Relaxed structures: Nb2Mo2Se5S

Biaxial strain was applied to Nb2Mo2Se5S in the (001) plane. Positive strain is tensile. Indices refer to the conventional cell of the ordered crystal (Pm). The atoms and the rest of the lattice relaxed, so that the only stress is the imposed one.

Nb2Mo2Se5S (Pm), relaxed in PBE (VASP):
{"group": "Pm", "cell": {"a": 6.583, "b": 3.369, "c": 9.119, "beta": 105.08}, "sites": [["Mo", "1a", 0.8898, 0, 0.3699], ["Mo", "1b", 0.1125, 0.5, 0.6224], ["Nb", "1a", 0.6911, 0, 0.0054], ["Nb", "1b", 0.3176, 0.5, 0.0005], ["S", "1b", 0.9575, 0.5, 0.1665], ["Se", "1a", 0.0269, 0, 0.8363], ["Se", "1a", 0.273, 0, 0.4827], ["Se", "1a", 0.4821, 0, 0.2078], ["Se", "1b", 0.5185, 0.5, 0.7959], ["Se", "1b", 0.7309, 0.5, 0.5126]]}

Nb2Mo2Se5S (Pm), +0.8% biaxial strain in the (001) plane, relaxed in PBE (VASP):
{"group": "Pm", "cell": {"a": 6.636, "b": 3.397, "c": 9.112, "beta": 105.65}, "sites": [["Mo", "1a", 0.8884, 0, 0.3707], ["Mo", "1b", 0.1137, 0.5, 0.6224], ["Nb", "1a", 0.6894, 0, 0.0063], ["Nb", "1b", 0.3204, 0.5, 0.9987], ["S", "1b", 0.9531, 0.5, 0.1676], ["Se", "1a", 0.0303, 0, 0.8361], ["Se", "1a", 0.2705, 0, 0.4826], ["Se", "1a", 0.4809, 0, 0.2071], ["Se", "1b", 0.5205, 0.5, 0.7956], ["Se", "1b", 0.7329, 0.5, 0.5129]]}

Nb2Mo2Se5S (Pm), +1.6% biaxial strain in the (001) plane, relaxed in PBE (VASP):
{"group": "Pm", "cell": {"a": 6.689, "b": 3.424, "c": 9.125, "beta": 106.41}, "sites": [["Mo", "1a", 0.8866, 0, 0.3718], ["Mo", "1b", 0.1154, 0.5, 0.622], ["Nb", "1a", 0.6872, 0, 0.0079], ["Nb", "1b", 0.3235, 0.5, 0.9963], ["S", "1b", 0.9477, 0.5, 0.1695], ["Se", "1a", 0.0346, 0, 0.835], ["Se", "1a", 0.2681, 0, 0.4825], ["Se", "1a", 0.4789, 0, 0.2061], ["Se", "1b", 0.5233, 0.5, 0.7957], ["Se", "1b", 0.7348, 0.5, 0.5132]]}

Nb2Mo2Se5S (Pm), +2.4% biaxial strain in the (001) plane, relaxed in PBE (VASP):
{"group": "Pm", "cell": {"a": 6.743, "b": 3.45, "c": 9.177, "beta": 107.52}, "sites": [["Mo", "1a", 0.8841, 0, 0.3733], ["Mo", "1b", 0.1181, 0.5, 0.6211], ["Nb", "1a", 0.6838, 0, 0.0108], ["Nb", "1b", 0.3272, 0.5, 0.993], ["S", "1b", 0.941, 0.5, 0.1727], ["Se", "1a", 0.0403, 0, 0.832], ["Se", "1a", 0.2661, 0, 0.4825], ["Se", "1a", 0.4749, 0, 0.2046], ["Se", "1b", 0.5278, 0.5, 0.7967], ["Se", "1b", 0.7368, 0.5, 0.5132]]}

Nb2Mo2Se5S (Pm), +2.4% biaxial strain in the (001) plane, other dimensions held, relaxed in PBE (VASP):
{"group": "Pm", "cell": {"a": 6.741, "b": 3.45, "c": 9.134, "beta": 105.42}, "sites": [["Mo", "1a", 0.8873, 0, 0.3715], ["Mo", "1b", 0.1132, 0.5, 0.6216], ["Nb", "1a", 0.6859, 0, 0.0061], ["Nb", "1b", 0.3255, 0.5, 0.9986], ["S", "1b", 0.9436, 0.5, 0.1672], ["Se", "1a", 0.0394, 0, 0.8374], ["Se", "1a", 0.2642, 0, 0.4814], ["Se", "1a", 0.4806, 0, 0.2063], ["Se", "1b", 0.5225, 0.5, 0.796], ["Se", "1b", 0.7377, 0.5, 0.514]]}
